Relaxed structures from a DFT study of Ag on Zn's site in ZnO (P63mc)

They can include metastable forms and reference structures, such as a clean host or a free molecule. Learned potentials proposed many of the starting structures, and made any amorphous part.

A periodic cell (1 Ag, 70 O and 69 Zn atoms, atomic moments summing to 0.9 μB), relaxed in r2SCAN:
140
Lattice="9.7064 5.604 -5.2116 3.2355 11.208 5.2116 11.3242 -2.802 5.2116" pbc="T T T"
O 8.09 4.682 -3.252
O 11.333 4.662 -3.224
O 9.749 7.493 -2.912
Zn 6.474 3.739 -2.614
Zn 9.706 3.746 -2.609
Zn 8.084 6.535 -2.575
Zn 11.382 6.51 -2.55
O 1.763 0.815 -0.695
O 6.469 3.736 -0.637
O 9.706 3.745 -0.633
O 12.941 3.728 -0.629
O 16.157 3.732 -0.642
O 8.071 6.527 -0.597
O 11.361 6.523 -0.569
O 14.565 6.538 -0.636
O 12.941 9.339 -0.635
O 9.712 9.378 -0.57
O 11.329 12.144 -0.637
Zn 3.242 1.858 -0.004
Zn 6.479 1.872 -0.004
Zn 9.71 1.876 -0.015
Zn 12.948 1.865 0
Zn 4.852 4.669 -0.007
Zn 8.085 4.662 0.012
Zn 11.328 4.658 0.019
Zn 14.548 4.675 -0.007
Zn 17.765 4.673 -0.019
Zn 6.463 7.472 0.011
Zn 9.715 7.476 -0.048
Zn 12.964 7.482 0.02
Zn 16.176 7.475 -0.009
Zn 8.081 10.282 0.02
Zn 11.344 10.286 0.02
Zn 14.555 10.27 -0.008
Zn 12.946 13.072 -0.009
O 4.846 -0.94 1.969
O 3.247 1.864 1.973
O 6.471 1.87 1.973
O 9.697 1.871 1.955
O 12.952 1.868 1.97
O 16.181 1.869 1.968
O 1.62 4.677 1.972
O 4.848 4.667 1.97
O 8.082 4.665 1.983
O 11.324 4.657 1.994
O 14.565 4.665 1.969
O 17.806 4.663 1.959
O 6.463 7.469 1.983
O 9.705 7.47 1.953
O 12.95 7.472 1.994
O 16.185 7.465 1.97
O 19.413 7.48 1.987
O 8.078 10.278 1.993
O 11.327 10.279 1.994
O 14.557 10.272 1.973
O 17.786 10.274 1.972
O 9.705 13.081 1.968
O 12.94 13.084 1.97
O 16.176 13.064 1.974
Zn 4.862 0.926 2.595
Zn 8.092 0.935 2.591
Zn 11.321 0.939 2.581
Zn 14.566 0.936 2.606
Zn 3.229 3.73 2.595
Zn 6.464 3.735 2.6
Zn 9.7 3.727 2.609
Zn 12.949 3.732 2.608
Zn 16.183 3.734 2.597
Zn 4.849 6.532 2.6
Zn 8.093 6.541 2.588
Zn 11.314 6.538 2.59
Zn 14.568 6.53 2.599
Zn 17.804 6.53 2.603
Zn 6.46 9.338 2.611
Zn 9.702 9.329 2.591
Zn 12.941 9.34 2.611
Zn 16.176 9.334 2.597
Zn 19.402 9.349 2.607
Zn 8.089 12.148 2.61
Zn 14.555 12.142 2.596
Zn 17.794 12.137 2.601
Zn 11.322 12.151 2.6
Zn 16.184 14.926 2.607
Zn 21.036 6.595 2.661
O 9.554 -1.955 4.446
O 11.29 1.108 4.519
O 8.085 0.933 4.574
O 14.553 0.929 4.585
O 6.465 3.735 4.579
O 12.949 3.747 4.584
O 16.177 3.733 4.574
O 9.686 3.766 4.582
O 4.851 6.531 4.579
O 8.091 6.537 4.569
O 11.321 6.536 4.571
O 14.569 6.534 4.571
O 17.803 6.532 4.578
O 3.234 9.336 4.574
O 6.488 9.303 4.583
O 9.704 9.336 4.571
O 12.944 9.341 4.589
O 16.184 9.34 4.575
O 19.409 9.342 4.581
O 8.108 12.14 4.584
O 14.563 12.147 4.574
O 17.798 12.142 4.577
O 21.021 12.125 4.569
O 11.328 12.151 4.572
Zn 9.673 1.907 5.223
Zn 12.936 1.873 5.207
Zn 8.073 4.681 5.206
Zn 11.318 4.668 5.199
Zn 14.567 4.673 5.207
Zn 6.475 7.451 5.208
Zn 9.705 7.47 5.2
Zn 12.946 7.459 5.182
Zn 16.186 7.469 5.196
Zn 4.872 10.229 5.223
Zn 8.084 10.269 5.199
Zn 11.315 10.283 5.183
Zn 14.569 10.279 5.19
Zn 17.797 10.279 5.212
Zn 21.032 10.259 5.205
Zn 22.639 13.05 5.194
Zn 19.413 13.074 5.201
Ag 11.252 -0.974 5.303
O 11.317 4.663 7.18
O 14.56 4.668 7.184
O 12.939 7.447 7.156
O 9.702 7.467 7.18
O 16.175 7.46 7.164
O 11.302 10.283 7.157
O 14.563 10.275 7.172
O 17.801 10.282 7.18
Zn 12.93 9.331 7.712
Zn 12.94 3.743 7.806
Zn 11.32 6.531 7.799
Zn 14.563 6.539 7.803
Zn 9.701 9.336 7.8
Zn 16.183 9.332 7.794

A periodic cell (1 Ag, 70 O and 69 Zn atoms, atomic moments summing to 0.9 μB), relaxed in r2SCAN:
140
Lattice="9.7064 5.604 -5.2116 3.2355 11.208 5.2116 11.3242 -2.802 5.2116" pbc="T T T"
O 8.094 4.693 -3.262
O 11.333 4.666 -3.224
O 9.787 7.517 -2.911
Zn 6.478 3.744 -2.618
Zn 9.707 3.745 -2.614
Zn 8.098 6.543 -2.574
Zn 11.413 6.508 -2.548
O 1.705 0.858 -0.656
O 6.477 3.742 -0.642
O 9.706 3.741 -0.636
O 12.936 3.724 -0.63
O 16.143 3.726 -0.647
O 8.087 6.536 -0.605
O 11.364 6.523 -0.571
O 14.566 6.537 -0.636
O 12.945 9.339 -0.632
O 9.715 9.38 -0.568
O 11.332 12.144 -0.637
Zn 3.229 1.861 -0.004
Zn 6.477 1.875 -0.008
Zn 9.714 1.872 -0.007
Zn 12.943 1.861 0.004
Zn 4.856 4.67 -0.01
Zn 8.092 4.666 0.008
Zn 11.326 4.655 0.018
Zn 14.541 4.674 -0.008
Zn 17.756 4.667 -0.036
Zn 6.469 7.475 0.009
Zn 9.728 7.482 -0.036
Zn 12.97 7.484 0.021
Zn 16.181 7.473 -0.017
Zn 8.078 10.28 0.022
Zn 11.351 10.289 0.023
Zn 14.562 10.272 -0.01
Zn 12.95 13.075 -0.016
O 17.817 4.66 1.95
O 4.844 -0.938 1.969
O 3.263 1.871 1.976
O 6.481 1.873 1.97
O 9.71 1.865 1.964
O 12.943 1.86 1.977
O 16.181 1.866 1.962
O 1.635 4.687 1.975
O 4.857 4.671 1.967
O 8.093 4.669 1.979
O 11.327 4.653 1.991
O 14.567 4.661 1.969
O 6.473 7.475 1.979
O 9.712 7.472 1.958
O 12.953 7.471 1.995
O 16.189 7.463 1.963
O 19.415 7.477 1.988
O 8.079 10.281 1.993
O 11.331 10.282 1.996
O 14.559 10.271 1.971
O 17.787 10.273 1.968
O 9.705 13.084 1.97
O 12.942 13.087 1.964
O 16.176 13.065 1.97
Zn 4.875 0.927 2.596
Zn 8.098 0.931 2.585
Zn 11.324 0.919 2.615
Zn 14.566 0.935 2.605
Zn 3.241 3.736 2.598
Zn 6.473 3.739 2.592
Zn 9.704 3.724 2.609
Zn 12.951 3.727 2.609
Zn 16.189 3.731 2.592
Zn 4.858 6.537 2.593
Zn 8.099 6.543 2.588
Zn 11.32 6.531 2.589
Zn 14.574 6.528 2.594
Zn 17.804 6.529 2.598
Zn 6.46 9.343 2.611
Zn 9.702 9.334 2.59
Zn 12.944 9.339 2.611
Zn 16.177 9.331 2.593
Zn 19.4 9.35 2.606
Zn 14.555 12.142 2.593
Zn 17.791 12.135 2.601
Zn 8.087 12.152 2.61
Zn 11.324 12.156 2.597
Zn 16.184 14.924 2.606
Zn 21.05 6.627 2.667
O 9.505 -1.986 4.383
O 8.087 0.929 4.568
O 14.562 0.934 4.583
O 11.299 1.04 4.558
O 6.467 3.734 4.572
O 9.689 3.75 4.583
O 12.951 3.74 4.586
O 16.186 3.735 4.569
O 4.853 6.531 4.572
O 8.088 6.535 4.568
O 11.312 6.527 4.566
O 14.575 6.531 4.567
O 17.801 6.533 4.575
O 3.234 9.338 4.568
O 6.477 9.314 4.584
O 9.694 9.332 4.567
O 12.939 9.336 4.59
O 16.183 9.337 4.569
O 19.405 9.338 4.582
O 8.102 12.145 4.586
O 14.562 12.143 4.57
O 17.79 12.135 4.576
O 21.013 12.112 4.564
O 11.329 12.158 4.569
Zn 9.686 1.888 5.22
Zn 12.935 1.861 5.208
Zn 8.077 4.677 5.202
Zn 11.32 4.661 5.2
Zn 14.57 4.669 5.203
Zn 12.942 7.446 5.165
Zn 6.473 7.456 5.204
Zn 9.702 7.468 5.199
Zn 16.184 7.473 5.204
Zn 4.863 10.247 5.219
Zn 8.08 10.272 5.2
Zn 11.303 10.286 5.166
Zn 14.57 10.276 5.185
Zn 17.793 10.274 5.216
Zn 21.031 10.25 5.205
Zn 22.631 13.043 5.176
Zn 19.409 13.067 5.192
Ag 11.105 -1.057 5.407
O 12.937 7.432 7.135
O 11.29 10.286 7.137
O 11.318 4.658 7.18
O 14.569 4.673 7.18
O 9.7 7.464 7.177
O 16.177 7.473 7.173
O 14.559 10.272 7.164
O 17.791 10.276 7.187
Zn 12.921 9.324 7.665
Zn 12.949 3.753 7.807
Zn 11.318 6.529 7.795
Zn 14.563 6.545 7.797
Zn 9.699 9.333 7.795
Zn 16.167 9.343 7.827

A periodic cell (1 Ag, 70 O and 69 Zn atoms, atomic moments summing to 0.9 μB), relaxed in r2SCAN:
140
Lattice="9.7064 5.604 -5.2116 3.2355 11.208 5.2116 11.3242 -2.802 5.2116" pbc="T T T"
O 11.329 4.647 -3.208
O 8.089 4.674 -3.244
O 9.737 7.488 -3.099
Zn 6.474 3.743 -2.611
Zn 9.692 3.737 -2.596
Zn 8.106 6.547 -2.62
Zn 11.338 6.519 -2.587
O 6.462 3.736 -0.632
O 9.702 3.745 -0.622
O 12.945 3.732 -0.618
O 16.176 3.739 -0.635
O 8.081 6.532 -0.629
O 11.332 6.527 -0.603
O 14.55 6.534 -0.631
O 12.928 9.333 -0.635
O 9.7 9.351 -0.602
O 11.313 12.135 -0.633
Zn 3.278 1.843 0.012
Zn 6.489 1.873 0
Zn 9.705 1.877 -0.008
Zn 12.952 1.869 0.007
Zn 4.841 4.661 -0.002
Zn 8.079 4.672 0.004
Zn 11.327 4.664 0.012
Zn 14.567 4.668 -0.002
Zn 17.81 4.671 -0.014
Zn 6.468 7.46 0.004
Zn 9.704 7.47 -0.014
Zn 12.941 7.472 0.006
Zn 16.149 7.478 0.009
Zn 8.085 10.278 0.012
Zn 11.322 10.272 0.007
Zn 14.538 10.264 0.003
Zn 12.93 13.049 0.006
O 4.852 -0.943 1.972
O 3.24 1.856 1.98
O 6.465 1.869 1.978
O 9.68 1.88 1.961
O 12.947 1.873 1.982
O 16.174 1.866 1.978
O 1.61 4.678 1.979
O 4.839 4.661 1.974
O 8.071 4.668 1.978
O 11.32 4.664 1.989
O 14.566 4.669 1.974
O 17.798 4.665 1.967
O 6.459 7.458 1.978
O 9.701 7.47 1.971
O 12.941 7.474 1.984
O 16.178 7.474 1.986
O 19.396 7.487 2.004
O 8.079 10.274 1.989
O 11.324 10.275 1.984
O 14.554 10.273 1.984
O 17.781 10.28 1.99
O 9.708 13.082 1.974
O 12.943 13.076 1.983
O 16.174 13.064 1.989
Zn 4.858 0.92 2.602
Zn 8.08 0.933 2.609
Zn 14.56 0.934 2.61
Zn 11.306 0.968 2.573
Zn 3.22 3.726 2.596
Zn 6.458 3.733 2.608
Zn 9.691 3.74 2.609
Zn 12.948 3.744 2.607
Zn 16.185 3.734 2.6
Zn 4.842 6.527 2.606
Zn 8.084 6.536 2.599
Zn 11.318 6.539 2.602
Zn 14.559 6.535 2.601
Zn 17.789 6.522 2.615
Zn 21.021 6.557 2.627
Zn 6.466 9.325 2.61
Zn 9.703 9.336 2.602
Zn 12.938 9.339 2.613
Zn 16.17 9.34 2.62
Zn 19.404 9.358 2.619
Zn 8.098 12.143 2.607
Zn 11.321 12.144 2.601
Zn 14.556 12.139 2.62
Zn 17.798 12.146 2.617
Zn 16.19 14.929 2.619
O 9.636 -1.908 4.516
O 11.239 1.221 4.53
O 5.07 11.921 4.525
O 8.059 0.942 4.587
O 14.532 0.917 4.594
O 6.455 3.738 4.589
O 16.173 3.726 4.58
O 9.671 3.797 4.581
O 12.949 3.769 4.583
O 4.846 6.524 4.586
O 8.095 6.54 4.576
O 11.328 6.547 4.579
O 14.565 6.54 4.573
O 17.8 6.527 4.588
O 3.228 9.311 4.585
O 6.509 9.274 4.582
O 9.718 9.339 4.578
O 12.954 9.347 4.591
O 16.181 9.341 4.599
O 19.411 9.343 4.594
O 8.126 12.131 4.583
O 11.332 12.146 4.574
O 14.564 12.144 4.599
O 17.804 12.147 4.592
O 21.034 12.14 4.577
Ag 11.559 -0.802 5.056
Zn 12.942 1.913 5.223
Zn 8.058 4.695 5.225
Zn 11.313 4.677 5.203
Zn 14.572 4.681 5.21
Zn 6.476 7.431 5.223
Zn 9.708 7.473 5.205
Zn 12.949 7.472 5.199
Zn 16.184 7.463 5.2
Zn 8.09 10.26 5.202
Zn 11.328 10.281 5.198
Zn 14.567 10.278 5.224
Zn 17.8 10.282 5.218
Zn 21.03 10.281 5.21
Zn 19.427 13.084 5.21
Zn 22.658 13.089 5.199
Zn 9.6 1.954 5.253
Zn 4.875 10.138 5.253
O 11.314 4.674 7.185
O 14.555 4.664 7.187
O 16.173 7.441 7.169
O 9.704 7.472 7.186
O 12.947 7.463 7.171
O 11.319 10.284 7.171
O 14.576 10.284 7.212
O 17.802 10.277 7.192
Zn 12.931 3.745 7.812
Zn 11.326 6.544 7.81
Zn 14.555 6.53 7.819
Zn 9.713 9.34 7.81
Zn 12.933 9.335 7.786
Zn 16.2 9.305 7.782

A periodic cell (36 O and 36 Zn atoms), relaxed in HSE06:
72
Lattice="9.7064 0 0 4.8532 8.406 0 0 0 10.4233" pbc="T T T"
Zn 3.238 1.87 -0.001
Zn 6.474 1.87 -0.001
Zn 9.709 1.87 -0.001
Zn 4.856 4.672 -0.001
Zn 6.474 7.474 -0.001
Zn 12.945 7.474 -0.001
O 3.234 1.867 1.978
O 6.469 1.867 1.978
O 9.705 1.866 1.977
O 4.851 4.668 1.978
O 8.087 4.668 1.977
O 11.322 4.668 1.977
O 6.469 7.471 1.977
O 9.704 7.47 1.977
O 12.94 7.47 1.977
Zn 1.615 0.932 2.603
Zn 4.85 0.932 2.603
Zn 8.086 0.932 2.603
Zn 3.232 3.734 2.603
Zn 6.468 3.734 2.603
Zn 9.704 3.734 2.603
Zn 4.85 6.536 2.604
Zn 8.086 6.536 2.603
Zn 11.321 6.536 2.603
O 1.62 0.936 4.582
O 4.855 0.936 4.582
O 8.091 0.936 4.582
O 3.237 3.738 4.582
O 6.473 3.738 4.582
O 9.708 3.738 4.582
O 4.855 6.54 4.582
O 8.091 6.54 4.582
O 11.326 6.54 4.582
Zn 3.238 1.87 5.211
Zn 6.474 1.87 5.211
Zn 9.709 1.87 5.211
Zn 4.856 4.672 5.211
Zn 8.092 4.672 5.21
Zn 11.327 4.672 5.21
Zn 6.474 7.474 5.211
Zn 9.709 7.474 5.21
Zn 12.945 7.474 5.211
O 3.234 1.867 7.189
O 6.469 1.867 7.189
O 9.705 1.866 7.189
O 4.851 4.668 7.189
O 8.087 4.668 7.189
O 11.322 4.668 7.189
O 6.469 7.471 7.189
O 9.704 7.47 7.189
O 12.94 7.471 7.189
Zn 1.615 0.932 7.815
Zn 4.85 0.932 7.815
Zn 8.086 0.932 7.815
Zn 3.233 3.734 7.815
Zn 6.468 3.734 7.815
Zn 9.704 3.734 7.815
Zn 4.85 6.536 7.815
Zn 8.086 6.536 7.815
Zn 11.321 6.536 7.815
O 1.62 0.936 9.794
O 4.855 0.935 9.794
O 8.091 0.936 9.794
O 3.237 3.738 9.794
O 6.473 3.738 9.794
O 9.708 3.738 9.794
O 4.855 6.54 9.794
O 8.091 6.54 9.794
O 11.326 6.54 9.794
Zn 8.092 4.672 10.422
Zn 11.327 4.672 10.422
Zn 9.709 7.474 10.422

A periodic cell (1 Ag, 36 O and 35 Zn atoms, charge +1, net moment 2 μB), relaxed in HSE06:
72
Lattice="9.7064 0 0 4.8532 8.406 0 0 0 10.4233" pbc="T T T"
Ag 9.794 1.841 0.024
Zn 6.446 1.891 0.018
Zn 8.039 4.699 0.034
Zn 11.376 4.698 0.026
Zn 12.955 7.415 0.015
O 3.218 1.869 1.956
O 6.465 1.876 1.978
O 4.851 4.672 1.968
O 8.074 4.693 1.992
O 11.326 4.684 1.984
O 6.461 7.496 1.963
O 9.709 7.478 1.97
O 12.948 7.491 1.976
O 9.659 1.936 2.119
Zn 1.628 0.936 2.626
Zn 4.841 0.936 2.597
Zn 3.238 3.738 2.604
Zn 6.462 3.744 2.618
Zn 4.855 6.535 2.6
Zn 8.084 6.566 2.606
Zn 11.325 6.556 2.614
Zn 8.033 0.924 2.661
Zn 9.695 3.835 2.672
O 1.617 0.943 4.586
O 4.86 0.939 4.568
O 8.09 0.936 4.619
O 3.24 3.746 4.574
O 6.478 3.742 4.588
O 9.713 3.76 4.628
O 4.856 6.535 4.569
O 8.098 6.546 4.575
O 11.333 6.544 4.584
Zn 3.252 1.881 5.188
Zn 6.462 1.88 5.213
Zn 9.711 1.884 5.207
Zn 4.859 4.673 5.209
Zn 8.08 4.69 5.223
Zn 11.348 4.685 5.224
Zn 6.474 7.464 5.184
Zn 9.714 7.48 5.204
Zn 12.954 7.461 5.211
O 3.26 1.872 7.159
O 6.476 1.866 7.193
O 9.72 1.861 7.205
O 4.853 4.66 7.188
O 8.09 4.661 7.202
O 11.327 4.667 7.207
O 6.474 7.433 7.153
O 9.71 7.469 7.183
O 12.947 7.459 7.192
Zn 1.658 0.899 7.707
Zn 8.092 0.923 7.739
Zn 4.857 0.927 7.798
Zn 3.241 3.727 7.808
Zn 6.467 3.733 7.811
Zn 9.708 3.733 7.769
Zn 4.86 6.524 7.804
Zn 8.096 6.534 7.802
Zn 11.322 6.538 7.804
O 1.774 0.81 9.667
O 4.887 0.927 9.785
O 8.041 0.892 9.763
O 3.231 3.72 9.794
O 6.476 3.731 9.796
O 9.7 3.825 9.8
O 4.86 6.524 9.791
O 8.119 6.519 9.782
O 11.335 6.538 9.793
Zn 3.272 1.854 10.406
Zn 4.852 4.655 10.419
Zn 6.496 7.409 10.414
Zn 9.712 7.47 10.421

A periodic cell (1 Ag, 36 O and 35 Zn atoms, net moment 1 μB), relaxed in HSE06:
72
Lattice="9.7064 0 0 4.8532 8.406 0 0 0 10.4233" pbc="T T T"
Zn 8.072 4.692 -0.001
Zn 6.484 7.43 0.001
Ag 9.679 1.833 0.051
O 3.251 1.861 1.963
O 6.497 1.863 1.963
O 4.859 4.665 1.969
O 8.095 4.674 1.977
O 11.336 4.678 1.966
O 6.482 7.467 1.977
O 9.72 7.473 1.964
O 12.958 7.484 1.966
O 9.736 1.882 2.268
Zn 1.665 0.91 2.648
Zn 4.871 0.932 2.589
Zn 3.238 3.729 2.591
Zn 6.48 3.735 2.594
Zn 9.717 3.783 2.647
Zn 4.864 6.533 2.595
Zn 8.104 6.54 2.598
Zn 11.338 6.544 2.59
Zn 8.088 0.925 2.655
O 1.66 0.92 4.625
O 4.87 0.934 4.564
O 8.085 0.926 4.63
O 3.25 3.737 4.567
O 6.478 3.739 4.568
O 9.721 3.772 4.624
O 4.865 6.532 4.569
O 8.107 6.543 4.569
O 11.338 6.544 4.564
Zn 3.267 1.877 5.208
Zn 6.47 1.88 5.205
Zn 9.733 1.879 5.153
Zn 4.864 4.669 5.204
Zn 8.087 4.682 5.206
Zn 11.353 4.684 5.208
Zn 6.486 7.455 5.206
Zn 9.722 7.475 5.2
Zn 12.957 7.456 5.204
O 3.256 1.871 7.179
O 6.464 1.873 7.179
O 9.722 1.871 7.156
O 4.853 4.661 7.182
O 8.072 4.674 7.172
O 11.344 4.675 7.178
O 6.472 7.444 7.172
O 9.713 7.468 7.178
O 12.95 7.451 7.178
Zn 8.102 0.933 7.704
Zn 1.629 0.92 7.755
Zn 4.857 0.926 7.81
Zn 3.237 3.73 7.814
Zn 6.473 3.737 7.81
Zn 9.707 3.745 7.767
Zn 4.86 6.526 7.809
Zn 8.094 6.533 7.813
Zn 11.326 6.533 7.811
O 1.741 0.82 9.707
O 8.008 0.871 9.69
O 9.683 3.904 9.712
O 4.873 0.932 9.789
O 3.228 3.723 9.794
O 6.468 3.734 9.792
O 4.857 6.52 9.79
O 8.103 6.543 9.784
O 11.338 6.549 9.788
Zn 3.241 1.851 10.408
Zn 6.46 1.881 10.415
Zn 4.845 4.654 10.417
Zn 11.32 4.676 10.409
Zn 12.954 7.436 10.419
Zn 9.712 7.467 10.409

A periodic cell (1 Ag, 36 O and 35 Zn atoms, charge -1), relaxed in HSE06:
72
Lattice="9.7064 0 0 4.8532 8.406 0 0 0 10.4233" pbc="T T T"
Ag 9.748 1.896 0.143
O 3.24 1.865 1.975
O 6.472 1.867 1.975
O 4.856 4.668 1.974
O 8.089 4.671 1.977
O 11.327 4.671 1.976
O 6.474 7.467 1.977
O 9.709 7.47 1.96
O 12.945 7.468 1.976
O 9.708 1.865 2.4
Zn 1.653 0.912 2.642
Zn 4.857 0.927 2.588
Zn 8.057 0.913 2.642
Zn 3.235 3.731 2.593
Zn 6.475 3.731 2.595
Zn 9.708 3.772 2.642
Zn 4.855 6.538 2.596
Zn 8.096 6.539 2.589
Zn 11.323 6.54 2.588
O 1.666 0.911 4.634
O 4.861 0.928 4.565
O 8.053 0.911 4.633
O 3.248 3.74 4.568
O 6.469 3.741 4.57
O 9.713 3.786 4.634
O 4.859 6.53 4.571
O 8.101 6.543 4.564
O 11.326 6.544 4.565
Zn 9.713 1.87 5.111
Zn 3.262 1.876 5.21
Zn 6.46 1.877 5.213
Zn 4.859 4.671 5.216
Zn 8.079 4.684 5.209
Zn 11.347 4.686 5.21
Zn 6.48 7.453 5.21
Zn 9.713 7.474 5.213
Zn 12.946 7.456 5.213
O 9.711 1.868 7.119
O 3.261 1.881 7.17
O 6.453 1.88 7.173
O 4.855 4.667 7.188
O 8.065 4.68 7.168
O 11.352 4.681 7.17
O 6.471 7.442 7.169
O 12.946 7.446 7.174
O 9.708 7.47 7.187
Zn 1.615 0.932 7.764
Zn 4.855 0.933 7.842
Zn 8.098 0.936 7.771
Zn 3.235 3.732 7.822
Zn 6.474 3.733 7.822
Zn 9.707 3.731 7.763
Zn 4.855 6.537 7.822
Zn 8.088 6.534 7.841
Zn 11.327 6.535 7.842
O 1.815 0.821 9.671
O 7.933 0.841 9.683
O 9.71 3.966 9.67
O 4.865 0.942 9.806
O 3.247 3.74 9.799
O 6.469 3.74 9.799
O 4.858 6.531 9.799
O 8.091 6.538 9.805
O 11.339 6.542 9.806
Zn 3.238 1.864 10.408
Zn 6.493 1.865 10.408
Zn 4.858 4.671 10.417
Zn 8.097 4.67 10.411
Zn 11.326 4.672 10.409
Zn 6.476 7.477 10.411
Zn 9.714 7.474 10.388
Zn 12.953 7.489 10.409

A periodic cell (1 Ag, 36 O and 35 Zn atoms, net moment 1 μB), relaxed in HSE06:
72
Lattice="9.7064 0 0 4.8532 8.406 0 0 0 10.4233" pbc="T T T"
Zn 6.466 1.884 0
Ag 9.712 1.863 0.019
Zn 8.066 4.697 0.008
Zn 6.48 7.431 0.009
Zn 12.959 7.447 0.002
O 3.246 1.862 1.968
O 6.493 1.865 1.969
O 4.853 4.666 1.972
O 8.089 4.676 1.983
O 11.329 4.682 1.971
O 6.476 7.469 1.983
O 9.716 7.476 1.968
O 12.954 7.488 1.972
O 9.729 1.882 2.243
Zn 1.653 0.917 2.648
Zn 4.867 0.935 2.598
Zn 3.231 3.73 2.596
Zn 6.473 3.736 2.603
Zn 9.711 3.778 2.647
Zn 4.857 6.533 2.603
Zn 8.1 6.545 2.605
Zn 11.334 6.548 2.599
Zn 8.09 0.932 2.656
O 1.655 0.92 4.629
O 4.868 0.936 4.572
O 8.083 0.928 4.636
O 3.244 3.738 4.572
O 6.472 3.739 4.576
O 9.716 3.776 4.627
O 4.86 6.531 4.575
O 8.103 6.545 4.575
O 11.335 6.548 4.572
Zn 3.262 1.877 5.211
Zn 6.469 1.88 5.212
Zn 9.73 1.883 5.154
Zn 4.857 4.669 5.211
Zn 8.081 4.684 5.208
Zn 11.348 4.686 5.211
Zn 6.48 7.456 5.208
Zn 9.717 7.476 5.207
Zn 12.954 7.46 5.211
O 3.255 1.872 7.184
O 6.468 1.873 7.188
O 9.723 1.876 7.163
O 4.85 4.661 7.188
O 8.067 4.676 7.174
O 11.344 4.679 7.182
O 6.469 7.445 7.175
O 9.711 7.47 7.186
O 12.95 7.458 7.187
Zn 8.105 0.937 7.72
Zn 1.63 0.918 7.759
Zn 4.858 0.928 7.815
Zn 3.234 3.73 7.819
Zn 6.47 3.739 7.816
Zn 9.704 3.753 7.765
Zn 4.859 6.526 7.815
Zn 8.091 6.534 7.819
Zn 11.326 6.537 7.817
O 1.744 0.821 9.715
O 8.025 0.887 9.712
O 9.68 3.914 9.714
O 4.878 0.936 9.797
O 3.22 3.723 9.801
O 6.466 3.737 9.798
O 4.856 6.521 9.797
O 8.098 6.546 9.79
O 11.343 6.558 9.796
Zn 3.245 1.851 10.414
Zn 4.838 4.654 10.421
Zn 11.319 4.686 10.416
Zn 9.708 7.468 10.412

A periodic cell (36 O and 36 Zn atoms), relaxed in DD-RSH-CAM:
72
Lattice="9.7064 0 0 4.8532 8.406 0 0 0 10.4233" pbc="T T T"
O 3.235 1.867 1.979
O 6.47 1.867 1.979
O 9.706 1.867 1.978
O 4.852 4.669 1.979
O 8.088 4.669 1.978
O 11.323 4.669 1.978
O 6.47 7.471 1.978
O 9.706 7.471 1.978
O 12.941 7.471 1.978
Zn 1.616 0.933 2.603
Zn 4.852 0.932 2.603
Zn 8.087 0.933 2.603
Zn 3.234 3.735 2.603
Zn 6.47 3.735 2.603
Zn 9.705 3.735 2.602
Zn 4.852 6.537 2.603
Zn 8.087 6.537 2.602
Zn 11.323 6.537 2.602
O 1.619 0.935 4.583
O 4.854 0.935 4.583
O 8.089 0.935 4.583
O 3.236 3.737 4.583
O 6.472 3.737 4.583
O 9.707 3.737 4.583
O 4.854 6.539 4.583
O 8.089 6.539 4.583
O 11.325 6.539 4.583
Zn 3.237 1.869 5.21
Zn 6.472 1.869 5.21
Zn 9.708 1.869 5.21
Zn 4.855 4.671 5.21
Zn 8.09 4.671 5.21
Zn 11.326 4.671 5.21
Zn 6.473 7.473 5.21
Zn 9.708 7.473 5.21
Zn 12.943 7.473 5.21
O 3.235 1.867 7.19
O 6.47 1.867 7.19
O 9.706 1.867 7.19
O 4.852 4.669 7.19
O 8.088 4.669 7.19
O 11.323 4.669 7.19
O 6.47 7.471 7.19
O 9.706 7.471 7.19
O 12.941 7.471 7.19
Zn 1.616 0.933 7.814
Zn 4.852 0.932 7.814
Zn 8.087 0.933 7.814
Zn 3.234 3.735 7.814
Zn 6.47 3.735 7.814
Zn 9.705 3.735 7.814
Zn 4.852 6.537 7.814
Zn 8.087 6.537 7.814
Zn 11.323 6.537 7.814
O 1.619 0.935 9.794
O 4.854 0.935 9.794
O 8.089 0.935 9.794
O 3.236 3.737 9.794
O 6.472 3.737 9.794
O 9.707 3.737 9.794
O 4.854 6.539 9.794
O 8.089 6.539 9.794
O 11.325 6.539 9.794
Zn 3.237 1.869 10.422
Zn 6.472 1.869 10.422
Zn 9.708 1.869 10.422
Zn 4.855 4.671 10.422
Zn 8.09 4.671 10.421
Zn 11.326 4.671 10.422
Zn 6.473 7.473 10.422
Zn 9.708 7.473 10.422
Zn 12.943 7.473 10.422
